Crystal record: Cs2AgAuS2 (Ama2)

Cs2AgAuS2 was derived from Cs2AgAuTe2 (P-6m2) by replacing Te by S, then rearranging the Ag and Au atoms into a pattern of space group Ama2.

Method
PBEsol: plane-wave DFT (our DFT code), gave the structure
HSE06: hybrid DFT (our DFT code), at the PBEsol geometry
HISS+SOC: hybrid DFT (our DFT code), at the PBEsol geometry

Computing times, on virtual CPUs of a shared AMD EPYC server
Method | k-points | One run
PBEsol (our DFT code) | 3×3×2 | 66 s on 2 CPUs
MS1 (VASP) | 3×3×2 | not given
r2SCAN (GPAW) | 3×3×2 | not given
HSE06 (our DFT code) | 2×2×1 | 52 s on 2 CPUs
HISS+SOC (our DFT code) | 2×2×1 | 2.6 min on 8 CPUs
One run is the wall time to compute the 24-atom cell from scratch, at fixed geometry with those k-points, plus any analysis of its bands, orbitals and charges, which differs between methods.

The formation energy's elemental references include the S8 molecule. HISS is a doubly range-separated hybrid on PBE, with exact exchange only at middle range.

Structure
{"space_group": "Ama2 (No. 40)", "abc_angstrom": [10.477, 14.957, 8.596], "angles": [90, 90, 90], "sites": [["Ag", "4b", 0.25, 0.4171, 0.2495], ["Ag", "4b", 0.25, 0.167, 0.9999], ["Au", "4b", 0.25, 0.1683, 0.4968], ["Au", "4b", 0.75, 0.0819, 0.2477], ["S", "4b", 0.25, 0.0834, 0.7497], ["S", "4b", 0.75, 0.1675, 0.0026], ["S", "4b", 0.75, 0.1668, 0.4998], ["S", "4b", 0.25, 0.0824, 0.2527], ["Cs", "4a", 0, 0, 0.0018], ["Cs", "8c", 0.502, 0.2496, 0.2501], ["Cs", "4a", 0, 0, 0.4993]]}

Properties
Property | Method and value
Band gap (eV) | PBEsol gives 0.06, HSE06 gives 0.88, HISS+SOC gives 1.24
Formation energy (eV/atom) | PBEsol gives −0.654
Volume per atom (Å³) | PBEsol gives 28.07
Bulk modulus (GPa) | PBEsol gives 39

The PBEsol gap is so narrow that the bands may be crossed or inverted. The machine-learned potential PET-MAD-S 1.6 has no result, as it relaxes the crystal to another structure.

Stability
At 0 K, PBEsol finds no imaginary vibration at the zone centre. In PBEsol another ordering, of space group P-6m2, lies 4 meV/atom lower.